Crystal record: CoPdGe2Si2 (R3m)

The starting structure is that of CoNiSi4 (R-3m), with half of the Si replaced by Ge and Ni replaced by Pd in one ordered arrangement.

r2SCAN: meta-GGA DFT (our DFT code), gave the structure
PBEsol: plane-wave DFT (our DFT code), relaxed for itself
MACE-MPA-0: machine-learned potential, relaxed for itself

Computing times, on virtual CPUs of a shared Intel Xeon server
Method | k-points | One run
r2SCAN (our DFT code) | 12×12×12 | 2.6 min on 2 CPUs
r2SCAN (VASP) | 12×12×12 | not given
PBEsol (our DFT code) | 12×12×12 | 2.4 min on 2 CPUs
r2SCAN+rVV10 (our DFT code) | 12×12×12 | 2.8 min on 1 CPU
HSE06 (our DFT code) | 11×11×11 | 4.9 min on 12 CPUs
HSEsol (our DFT code) | 11×11×11 | 4.3 min on 12 CPUs
MACE-MPA-0 | n/a | under 1 s on 1 CPU
One run is the wall time to compute the 6-atom cell from scratch, at fixed geometry with those k-points, plus any analysis of its bands, orbitals and charges, which differs between methods.

The properties listed below are for a state with no moment on Co. The density of states is a broadened average over interpolated bands, and can be 20% or more from the value at the Fermi level itself.

Property | Method and value
Formation energy (eV/atom) | r2SCAN gives −0.151, PBEsol gives −0.306, MACE-MPA-0 gives −0.225
Volume per atom (Å³) | r2SCAN gives 15.14, PBEsol gives 15.04, MACE-MPA-0 gives 15.62
Bulk modulus (GPa) | PBEsol gives 142, MACE-MPA-0 gives 129
Density of states at E_F (states/eV per atom) | r2SCAN gives 0.22, PBEsol gives 0.25
Shear modulus (GPa) | PBEsol gives 35, MACE-MPA-0 gives 33
Debye temperature from elasticity (K) | PBEsol gives 310, MACE-MPA-0 gives 304

It has no band gap in r2SCAN. It has none in HSE06 or HSEsol either.

At 0 K, MACE-MPA-0 finds no imaginary vibration in a supercell of 24 atoms.

data_CoPdGe2Si2
_symmetry_space_group_name_H-M 'R3m'
_symmetry_Int_Tables_number 160
_cell_length_a 3.951
_cell_length_b 3.951
_cell_length_c 20.162
_cell_angle_alpha 90
_cell_angle_beta 90
_cell_angle_gamma 120
loop_
_atom_site_label
_atom_site_fract_x
_atom_site_fract_y
_atom_site_fract_z
Si1 0 0 0.37
Si2 0 0 0.8846
Co1 0 0 0.9994
Ge1 0 0 0.1153
Ge2 0 0 0.6293
Pd1 0 0 0.5014